Relaxed structures: SrTiO3

In SrTiO3, a fraction x of the Sr atoms was replaced by Ca. Every composition used one cell of 10 atoms with 2 of these sites, and the atoms and the lattice relaxed.

CaTiO3 (Pm-3m), relaxed in LDA (Quantum ESPRESSO):
{"group": "Pm-3m", "cell": {"a": 3.808}, "sites": [["Ca", "1a", 0, 0, 0], ["O", "3c", 0, 0.5, 0.5], ["Ti", "1b", 0.5, 0.5, 0.5]]}
